Relaxed structures: PbTaCSn

In PbTaCSn, every Ta atom was replaced by Ti or Hf. Each began in the structure of PbTaCSn, and the atoms and the lattice relaxed within its symmetry.

PbTaCSn (P3m1), unstable to distortion according to a learned potential, relaxed in r2SCAN+rVV10 (VASP):
{"group": "P3m1", "cell": {"a": 3.347, "c": 25.995}, "sites": [["C", "1a", 0, 0, 0.1363], ["C", "1c", "2/3", "1/3", 0.0151], ["C", "1c", "2/3", "1/3", 0.7013], ["Pb", "1a", 0, 0, 0.5468], ["Pb", "1a", 0, 0, 0.8729], ["Pb", "1c", "2/3", "1/3", 0.3086], ["Sn", "1a", 0, 0, 0.6649], ["Sn", "1c", "2/3", "1/3", 0.1029], ["Sn", "1c", "2/3", "1/3", 0.4252], ["Ta", "1a", 0, 0, 0.2141], ["Ta", "1a", 0, 0, 0.985], ["Ta", "1c", "2/3", "1/3", 0.7771]]}

PbTaCSn (P3m1), unstable to distortion according to a learned potential, relaxed in LDA (SIESTA):
{"group": "P3m1", "cell": {"a": 3.31, "c": 25.767}, "sites": [["C", "1a", 0, 0, 0.1374], ["C", "1c", "2/3", "1/3", 0.0144], ["C", "1c", "2/3", "1/3", 0.7009], ["Pb", "1a", 0, 0, 0.546], ["Pb", "1a", 0, 0, 0.8723], ["Pb", "1c", "2/3", "1/3", 0.3098], ["Sn", "1a", 0, 0, 0.6639], ["Sn", "1c", "2/3", "1/3", 0.1026], ["Sn", "1c", "2/3", "1/3", 0.4271], ["Ta", "1a", 0, 0, 0.2149], ["Ta", "1a", 0, 0, 0.9839], ["Ta", "1c", "2/3", "1/3", 0.777]]}

PbTiCSn (P3m1), unstable to distortion according to a learned potential, relaxed in rev-vdW-DF2 (VASP):
{"group": "P3m1", "cell": {"a": 3.428, "c": 25.217}, "sites": [["C", "1a", 0, 0, 0.1304], ["C", "1c", "2/3", "1/3", 0.0114], ["C", "1c", "2/3", "1/3", 0.7061], ["Pb", "1a", 0, 0, 0.5476], ["Pb", "1a", 0, 0, 0.8757], ["Pb", "1c", "2/3", "1/3", 0.3027], ["Sn", "1a", 0, 0, 0.6712], ["Sn", "1c", "2/3", "1/3", 0.0997], ["Sn", "1c", "2/3", "1/3", 0.4248], ["Ti", "1a", 0, 0, 0.2093], ["Ti", "1a", 0, 0, 0.989], ["Ti", "1c", "2/3", "1/3", 0.7821]]}

PbTiCSn (P3m1), unstable to distortion according to a learned potential, relaxed in LDA (SIESTA):
{"group": "P3m1", "cell": {"a": 3.385, "c": 24.864}, "sites": [["C", "1a", 0, 0, 0.1316], ["C", "1c", "2/3", "1/3", 0.0113], ["C", "1c", "2/3", "1/3", 0.7052], ["Pb", "1a", 0, 0, 0.5471], ["Pb", "1a", 0, 0, 0.8749], ["Pb", "1c", "2/3", "1/3", 0.3035], ["Sn", "1a", 0, 0, 0.6702], ["Sn", "1c", "2/3", "1/3", 0.1001], ["Sn", "1c", "2/3", "1/3", 0.4251], ["Ti", "1a", 0, 0, 0.2108], ["Ti", "1a", 0, 0, 0.9885], ["Ti", "1c", "2/3", "1/3", 0.7817]]}

PbHfCSn (P3m1), unstable to distortion according to a learned potential, relaxed in rev-vdW-DF2 (VASP):
{"group": "P3m1", "cell": {"a": 3.469, "c": 26.064}, "sites": [["C", "1a", 0, 0, 0.1309], ["C", "1c", "2/3", "1/3", 0.0173], ["C", "1c", "2/3", "1/3", 0.6978], ["Hf", "1a", 0, 0, 0.212], ["Hf", "1a", 0, 0, 0.9882], ["Hf", "1c", "2/3", "1/3", 0.7767], ["Pb", "1a", 0, 0, 0.5465], ["Pb", "1a", 0, 0, 0.8746], ["Pb", "1c", "2/3", "1/3", 0.31], ["Sn", "1a", 0, 0, 0.6656], ["Sn", "1c", "2/3", "1/3", 0.1019], ["Sn", "1c", "2/3", "1/3", 0.4286]]}

PbHfCSn (P3m1), unstable to distortion according to a learned potential, relaxed in LDA (SIESTA):
{"group": "P3m1", "cell": {"a": 3.423, "c": 25.679}, "sites": [["C", "1a", 0, 0, 0.1319], ["C", "1c", "2/3", "1/3", 0.0169], ["C", "1c", "2/3", "1/3", 0.6971], ["Hf", "1a", 0, 0, 0.2134], ["Hf", "1a", 0, 0, 0.9873], ["Hf", "1c", "2/3", "1/3", 0.7766], ["Pb", "1a", 0, 0, 0.546], ["Pb", "1a", 0, 0, 0.8741], ["Pb", "1c", "2/3", "1/3", 0.3109], ["Sn", "1a", 0, 0, 0.6648], ["Sn", "1c", "2/3", "1/3", 0.1021], ["Sn", "1c", "2/3", "1/3", 0.429]]}
